Relaxed structures: HfTiAsP

In HfTiAsP, one P atom in 8 was replaced by Se or Te. All runs used one cell of 32 atoms, in which the atoms and the lattice relaxed.

HfTiAsP (P63mc), relaxed in r2SCAN-L (VASP):
{"group": "P6_3mc", "cell": {"a": 3.647, "c": 12.19}, "sites": [["As", "2b", "1/3", "2/3", 0.3563], ["Hf", "2b", "1/3", "2/3", 0.9996], ["P", "2a", 0, 0, 0.1186], ["Ti", "2b", "1/3", "2/3", 0.723]]}

HfTiAsP (P63mc), relaxed in HISS (our DFT code):
{"group": "P6_3mc", "cell": {"a": 3.611, "c": 12.126}, "sites": [["As", "2b", "1/3", "2/3", 0.3547], ["Hf", "2b", "1/3", "2/3", 0.9999], ["P", "2a", 0, 0, 0.12], ["Ti", "2b", "1/3", "2/3", 0.7227]]}

Se substituting for P in HfTiAsP (P63mc), 1 in 8, relaxed in r2SCAN (our DFT code):
{"group": "P3m1", "cell": {"a": 7.317, "c": 12.182}, "sites": [["As", "1b", "1/3", "2/3", 0.8613], ["As", "1c", "2/3", "1/3", 0.3533], ["As", "3d", 0.1662, 0.3325, 0.3564], ["As", "3d", 0.3338, 0.1669, 0.8557], ["Hf", "1b", "1/3", "2/3", 0.4988], ["Hf", "1c", "2/3", "1/3", 0.9997], ["Hf", "3d", 0.1651, 0.3301, 0.0004], ["Hf", "3d", 0.344, 0.172, 0.4971], ["P", "1a", 0, 0, 0.1192], ["P", "3d", 0.0003, 0.5002, 0.1186], ["P", "3d", 0.5004, 0.0007, 0.6172], ["Se", "1a", 0, 0, 0.6246], ["Ti", "1b", "1/3", "2/3", 0.2228], ["Ti", "1c", "2/3", "1/3", 0.7227], ["Ti", "3d", 0.1785, 0.3571, 0.725], ["Ti", "3d", 0.3312, 0.1656, 0.2219]]}

Se substituting for P in HfTiAsP (P63mc), 1 in 8, relaxed in PBEsol (our DFT code):
{"group": "P3m1", "cell": {"a": 7.231, "c": 12.121}, "sites": [["As", "1b", "1/3", "2/3", 0.8608], ["As", "1c", "2/3", "1/3", 0.3531], ["As", "3d", 0.1663, 0.3326, 0.3553], ["As", "3d", 0.3335, 0.1668, 0.8547], ["Hf", "1b", "1/3", "2/3", 0.4991], ["Hf", "1c", "2/3", "1/3", 0.9999], ["Hf", "3d", 0.1651, 0.3301, 0.0007], ["Hf", "3d", 0.3414, 0.1707, 0.4977], ["P", "1a", 0, 0, 0.1202], ["P", "3d", 0.0003, 0.5002, 0.1191], ["P", "3d", 0.5005, 0.0011, 0.6177], ["Se", "1a", 0, 0, 0.6266], ["Ti", "1b", "1/3", "2/3", 0.2225], ["Ti", "1c", "2/3", "1/3", 0.7224], ["Ti", "3d", 0.178, 0.356, 0.7245], ["Ti", "3d", 0.3323, 0.1661, 0.2218]]}

Se substituting for P in HfTiAsP (P63mc), 1 in 8, relaxed in r2SCAN-L (VASP):
{"group": "P3m1", "cell": {"a": 7.329, "c": 12.181}, "sites": [["As", "1b", "1/3", "2/3", 0.8619], ["As", "1c", "2/3", "1/3", 0.3531], ["As", "3d", 0.1662, 0.3324, 0.3566], ["As", "3d", 0.3337, 0.1669, 0.8558], ["Hf", "1b", "1/3", "2/3", 0.4987], ["Hf", "1c", "2/3", "1/3", 0.9997], ["Hf", "3d", 0.1649, 0.3298, 0.0004], ["Hf", "3d", 0.3447, 0.1724, 0.4969], ["P", "1a", 0, 0, 0.1189], ["P", "3d", 0.0003, 0.5002, 0.1184], ["P", "3d", 0.5004, 0.0007, 0.6171], ["Se", "1a", 0, 0, 0.6246], ["Ti", "1b", "1/3", "2/3", 0.2227], ["Ti", "1c", "2/3", "1/3", 0.7227], ["Ti", "3d", 0.179, 0.358, 0.7253], ["Ti", "3d", 0.3307, 0.1653, 0.2218]]}

Se substituting for P in HfTiAsP (P63mc), 1 in 8, relaxed in HSE06 (our DFT code):
{"group": "P3m1", "cell": {"a": 7.278, "c": 12.153}, "sites": [["As", "1b", "1/3", "2/3", 0.8604], ["As", "1c", "2/3", "1/3", 0.3524], ["As", "3d", 0.1662, 0.3324, 0.355], ["As", "3d", 0.3338, 0.1669, 0.8542], ["Hf", "1b", "1/3", "2/3", 0.4992], ["Hf", "1c", "2/3", "1/3", 0.0001], ["Hf", "3d", 0.165, 0.3299, 0.0008], ["Hf", "3d", 0.3427, 0.1713, 0.4979], ["P", "1a", 0, 0, 0.1205], ["P", "3d", 0.0004, 0.5002, 0.1196], ["P", "3d", 0.5005, 0.0009, 0.6181], ["Se", "1a", 0, 0, 0.6268], ["Ti", "1b", "1/3", "2/3", 0.2224], ["Ti", "1c", "2/3", "1/3", 0.7223], ["Ti", "3d", 0.1788, 0.3576, 0.7244], ["Ti", "3d", 0.3316, 0.1658, 0.2217]]}

Se substituting for P in HfTiAsP (P63mc), 1 in 8, relaxed in HISS (our DFT code):
{"group": "P3m1", "cell": {"a": 7.259, "c": 12.101}, "sites": [["As", "1b", "1/3", "2/3", 0.8604], ["As", "1c", "2/3", "1/3", 0.3522], ["As", "3d", 0.1662, 0.3324, 0.355], ["As", "3d", 0.3339, 0.1669, 0.854], ["Hf", "1b", "1/3", "2/3", 0.4992], ["Hf", "1c", "2/3", "1/3", 0], ["Hf", "3d", 0.1649, 0.3297, 0.0007], ["Hf", "3d", 0.3433, 0.1716, 0.4979], ["P", "1a", 0, 0, 0.1205], ["P", "3d", 0.0004, 0.5002, 0.1198], ["P", "3d", 0.5004, 0.0009, 0.6182], ["Se", "1a", 0, 0, 0.6266], ["Ti", "1b", "1/3", "2/3", 0.2225], ["Ti", "1c", "2/3", "1/3", 0.7224], ["Ti", "3d", 0.1792, 0.3583, 0.7245], ["Ti", "3d", 0.3312, 0.1656, 0.2217]]}

Te substituting for P in HfTiAsP (P63mc), 1 in 8, relaxed in r2SCAN (our DFT code):
{"group": "P3m1", "cell": {"a": 7.368, "c": 12.215}, "sites": [["As", "1b", "1/3", "2/3", 0.8692], ["As", "1c", "2/3", "1/3", 0.3492], ["As", "3d", 0.1665, 0.333, 0.3556], ["As", "3d", 0.3349, 0.1674, 0.8559], ["Hf", "1b", "1/3", "2/3", 0.4971], ["Hf", "1c", "2/3", "1/3", 0.0005], ["Hf", "3d", 0.1634, 0.3267, 0.001], ["Hf", "3d", 0.3513, 0.1757, 0.4927], ["P", "1a", 0, 0, 0.1194], ["P", "3d", 0.0004, 0.5002, 0.1182], ["P", "3d", 0.5009, 0.0018, 0.6155], ["Te", "1a", 0, 0, 0.6341], ["Ti", "1b", "1/3", "2/3", 0.2219], ["Ti", "1c", "2/3", "1/3", 0.7239], ["Ti", "3d", 0.1894, 0.3788, 0.7283], ["Ti", "3d", 0.3284, 0.1642, 0.2209]]}

Te substituting for P in HfTiAsP (P63mc), 1 in 8, relaxed in PBEsol (our DFT code):
{"group": "P3m1", "cell": {"a": 7.284, "c": 12.141}, "sites": [["As", "1b", "1/3", "2/3", 0.8692], ["As", "1c", "2/3", "1/3", 0.3489], ["As", "3d", 0.1664, 0.3329, 0.3545], ["As", "3d", 0.3341, 0.167, 0.8546], ["Hf", "1b", "1/3", "2/3", 0.4975], ["Hf", "1c", "2/3", "1/3", 0.0006], ["Hf", "3d", 0.1632, 0.3265, 0.0014], ["Hf", "3d", 0.3488, 0.1744, 0.4932], ["P", "1a", 0, 0, 0.1208], ["P", "3d", 0.0005, 0.5002, 0.1186], ["P", "3d", 0.5011, 0.0022, 0.6159], ["Te", "1a", 0, 0, 0.6366], ["Ti", "1b", "1/3", "2/3", 0.2215], ["Ti", "1c", "2/3", "1/3", 0.7233], ["Ti", "3d", 0.1894, 0.3788, 0.7279], ["Ti", "3d", 0.3304, 0.1652, 0.2207]]}

Te substituting for P in HfTiAsP (P63mc), 1 in 8, relaxed in r2SCAN-L (VASP):
{"group": "P3m1", "cell": {"a": 7.379, "c": 12.215}, "sites": [["As", "1b", "1/3", "2/3", 0.8698], ["As", "1c", "2/3", "1/3", 0.3487], ["As", "3d", 0.1665, 0.3331, 0.3559], ["As", "3d", 0.3349, 0.1675, 0.8562], ["Hf", "1b", "1/3", "2/3", 0.4972], ["Hf", "1c", "2/3", "1/3", 0.0006], ["Hf", "3d", 0.1632, 0.3263, 0.0011], ["Hf", "3d", 0.3521, 0.1761, 0.4923], ["P", "1a", 0, 0, 0.1191], ["P", "3d", 0.0004, 0.5002, 0.1181], ["P", "3d", 0.501, 0.002, 0.6154], ["Te", "1a", 0, 0, 0.6335], ["Ti", "1b", "1/3", "2/3", 0.2218], ["Ti", "1c", "2/3", "1/3", 0.7242], ["Ti", "3d", 0.1896, 0.3792, 0.7284], ["Ti", "3d", 0.3276, 0.1638, 0.2207]]}

Te substituting for P in HfTiAsP (P63mc), 1 in 8, relaxed in HSE06 (our DFT code):
{"group": "P3m1", "cell": {"a": 7.329, "c": 12.184}, "sites": [["As", "1b", "1/3", "2/3", 0.869], ["As", "1c", "2/3", "1/3", 0.3487], ["As", "3d", 0.1664, 0.3329, 0.3541], ["As", "3d", 0.3349, 0.1674, 0.8541], ["Hf", "1b", "1/3", "2/3", 0.4972], ["Hf", "1c", "2/3", "1/3", 0.001], ["Hf", "3d", 0.1631, 0.3261, 0.0014], ["Hf", "3d", 0.349, 0.1745, 0.4934], ["P", "1a", 0, 0, 0.1208], ["P", "3d", 0.0005, 0.5003, 0.1192], ["P", "3d", 0.5012, 0.0024, 0.616], ["Te", "1a", 0, 0, 0.638], ["Ti", "1b", "1/3", "2/3", 0.2214], ["Ti", "1c", "2/3", "1/3", 0.7237], ["Ti", "3d", 0.1906, 0.3811, 0.7278], ["Ti", "3d", 0.3288, 0.1644, 0.2205]]}

Te substituting for P in HfTiAsP (P63mc), 1 in 8, relaxed in HISS (our DFT code):
{"group": "P3m1", "cell": {"a": 7.311, "c": 12.136}, "sites": [["As", "1b", "1/3", "2/3", 0.8694], ["As", "1c", "2/3", "1/3", 0.3486], ["As", "3d", 0.1665, 0.333, 0.354], ["As", "3d", 0.3352, 0.1676, 0.854], ["Hf", "1b", "1/3", "2/3", 0.4969], ["Hf", "1c", "2/3", "1/3", 0.0009], ["Hf", "3d", 0.1629, 0.3258, 0.0013], ["Hf", "3d", 0.349, 0.1745, 0.4931], ["P", "1a", 0, 0, 0.1207], ["P", "3d", 0.0005, 0.5003, 0.1194], ["P", "3d", 0.5013, 0.0026, 0.6159], ["Te", "1a", 0, 0, 0.6384], ["Ti", "1b", "1/3", "2/3", 0.2214], ["Ti", "1c", "2/3", "1/3", 0.7241], ["Ti", "3d", 0.1912, 0.3824, 0.728], ["Ti", "3d", 0.3279, 0.1639, 0.2205]]}
